Relaxed structures: Fe2CoIr6

Biaxial strain was applied to Fe2CoIr6 in the (0001) plane. Positive strain is tensile. The atoms and the rest of the lattice relaxed, so that the only stress is the imposed one.

Fe2CoIr6 (P-31m), spin-polarized, relaxed in PBEsol (our DFT code):
{"group": "P-31m", "cell": {"a": 4.625, "c": 6.382}, "sites": [["Co", "1a", 0, 0, 0], ["Fe", "2c", "1/3", "2/3", 0], ["Ir", "6k", 0, 0.3335, 0.3215]]}

Fe2CoIr6 (P-31m), spin-polarized, relaxed in LDA (VASP):
{"group": "P-31m", "cell": {"a": 4.602, "c": 6.332}, "sites": [["Co", "1a", 0, 0, 0], ["Fe", "2c", "1/3", "2/3", 0], ["Ir", "6k", 0, 0.334, 0.3196]]}

Fe2CoIr6 (P-31m), spin-polarized, relaxed in TM (VASP):
{"group": "P-31m", "cell": {"a": 4.636, "c": 6.408}, "sites": [["Co", "1a", 0, 0, 0], ["Fe", "2c", "1/3", "2/3", 0], ["Ir", "6k", 0, 0.3329, 0.3227]]}

Fe2CoIr6 (P-31m), spin-polarized, relaxed in optB88-vdW (SIESTA):
{"group": "P-31m", "cell": {"a": 4.691, "c": 6.462}, "sites": [["Co", "1a", 0, 0, 0], ["Fe", "2c", "1/3", "2/3", 0], ["Ir", "6k", 0, 0.3331, 0.3207]]}

Fe2CoIr6 (P-31m), +1.5% biaxial strain in the (0001) plane, spin-polarized, relaxed in PBEsol (our DFT code):
{"group": "P-31m", "cell": {"a": 4.694, "c": 6.335}, "sites": [["Co", "1a", 0, 0, 0], ["Fe", "2c", "1/3", "2/3", 0], ["Ir", "6k", 0, 0.3332, 0.3216]]}

Fe2CoIr6 (P-31m), +1.5% biaxial strain in the (0001) plane, spin-polarized, relaxed in r2SCAN (our DFT code):
{"group": "P-31m", "cell": {"a": 4.733, "c": 6.398}, "sites": [["Co", "1a", 0, 0, 0], ["Fe", "2c", "1/3", "2/3", 0], ["Ir", "6k", 0, 0.3322, 0.3235]]}

Fe2CoIr6 (P-31m), +3% biaxial strain in the (0001) plane, spin-polarized, relaxed in PBEsol (our DFT code):
{"group": "P-31m", "cell": {"a": 4.764, "c": 6.285}, "sites": [["Co", "1a", 0, 0, 0], ["Fe", "2c", "1/3", "2/3", 0], ["Ir", "6k", 0, 0.3328, 0.3216]]}

Fe2CoIr6 (P-31m), +3% biaxial strain in the (0001) plane, spin-polarized, relaxed in r2SCAN (our DFT code):
{"group": "P-31m", "cell": {"a": 4.803, "c": 6.342}, "sites": [["Co", "1a", 0, 0, 0], ["Fe", "2c", "1/3", "2/3", 0], ["Ir", "6k", 0, 0.3319, 0.3234]]}

Fe2CoIr6 (P-31m), +4.5% biaxial strain in the (0001) plane, spin-polarized, relaxed in PBEsol (our DFT code):
{"group": "P-31m", "cell": {"a": 4.833, "c": 6.233}, "sites": [["Co", "1a", 0, 0, 0], ["Fe", "2c", "1/3", "2/3", 0], ["Ir", "6k", 0, 0.3324, 0.3216]]}

Fe2CoIr6 (P-31m), +4.5% biaxial strain in the (0001) plane, spin-polarized, relaxed in LDA (VASP):
{"group": "P-31m", "cell": {"a": 4.809, "c": 6.185}, "sites": [["Co", "1a", 0, 0, 0], ["Fe", "2c", "1/3", "2/3", 0], ["Ir", "6k", 0, 0.3334, 0.3197]]}

Fe2CoIr6 (P-31m), +4.5% biaxial strain in the (0001) plane, spin-polarized, relaxed in r2SCAN (our DFT code):
{"group": "P-31m", "cell": {"a": 4.873, "c": 6.286}, "sites": [["Co", "1a", 0, 0, 0], ["Fe", "2c", "1/3", "2/3", 0], ["Ir", "6k", 0, 0.3317, 0.3234]]}

Fe2CoIr6 (P-31m), +4.5% biaxial strain in the (0001) plane, spin-polarized, relaxed in TM (VASP):
{"group": "P-31m", "cell": {"a": 4.845, "c": 6.249}, "sites": [["Co", "1a", 0, 0, 0], ["Fe", "2c", "1/3", "2/3", 0], ["Ir", "6k", 0, 0.3316, 0.3225]]}

Fe2CoIr6 (P-31m), +4.5% biaxial strain in the (0001) plane, spin-polarized, relaxed in optB88-vdW (SIESTA):
{"group": "P-31m", "cell": {"a": 4.902, "c": 6.3}, "sites": [["Co", "1a", 0, 0, 0], ["Fe", "2c", "1/3", "2/3", 0], ["Ir", "6k", 0, 0.3322, 0.3202]]}

Fe2CoIr6 (P-31m), +4.5% biaxial strain in the (0001) plane, other dimensions held, spin-polarized, relaxed in PBEsol (our DFT code):
{"group": "P-31m", "cell": {"a": 4.833, "c": 6.382}, "sites": [["Co", "1a", 0, 0, 0], ["Fe", "2c", "1/3", "2/3", 0], ["Ir", "6k", 0, 0.3323, 0.3226]]}

Fe2CoIr6 (P-31m), +4.5% biaxial strain in the (0001) plane, other dimensions held, spin-polarized, relaxed in r2SCAN (our DFT code):
{"group": "P-31m", "cell": {"a": 4.873, "c": 6.454}, "sites": [["Co", "1a", 0, 0, 0], ["Fe", "2c", "1/3", "2/3", 0], ["Ir", "6k", 0, 0.3319, 0.3246]]}
